CsAuBr6 (R-3)

This crystal was built from CsAuF6 (R-3) by replacing F by Br.

Method
Structure relaxed by r2SCAN in our DFT code. Also run on that structure: the hybrid HSE06 (our DFT code). Relaxed separately: PBEsol (our DFT code) and the machine-learned potential PET-MAD-S 1.6.

Computing times, on virtual CPUs of a shared AMD EPYC server
Method | k-points | One run
r2SCAN (our DFT code) | 4×4×4 | 31 s on 1 CPU
PBEsol (our DFT code) | 4×4×4 | 17 s on 1 CPU
r2SCAN+D3(BJ)-ATM (our DFT code) | 4×4×4 | 23 s on 1 CPU
TASK (VASP) | 4×4×4 | not given
HSE06 (our DFT code) | 2×2×2 | 27 s on 1 CPU
DD-PBE0 (VASP) | 2×2×2 | not given
PET-MAD-S 1.6 | n/a | under 1 s on 1 CPU
One run is the wall time to compute the 8-atom cell from scratch, at fixed geometry with those k-points, plus any analysis of its bands, orbitals and charges, which differs between methods. One run of DD-PBE0 (VASP) leaves out the run for its permittivity.

A machine-learned potential finds that this structure, once disturbed, distorts and gains at least 138 meV per atom. The formation energy's elemental references include the Br2 molecule.

Structure
Trigonal, R-3 (No. 148, hexagonal axes), with a = 10.132 Å, c = 9.108 Å
Br 18f (0.2827, 0.4442, 0.007)
Cs 3a (0, 0, 0)
Au 3b (0, 0, 1/2)

Au has 6 Br at 2.51 Å.

Stability
At 0 K, r2SCAN finds no imaginary vibration at the zone centre, though PBEsol finds it unstable against strain.

Properties
Property | r2SCAN | HSE06 | PBEsol | PET-MAD-S 1.6
Band gap (eV) | 0.80 | 1.52 | 0.61 | n/a
Formation energy (eV/atom) | −0.686 | n/a | −0.614 | −0.688
Volume per atom (Å³) | 33.74 | n/a | 31.46 | 33.49
Highest TO phonon at Γ (cm⁻¹) | 219 | n/a | 218 | 222

In r2SCAN the gap is indirect; the valence edge is mainly Br p; the conduction edge is mainly Br p and Au d.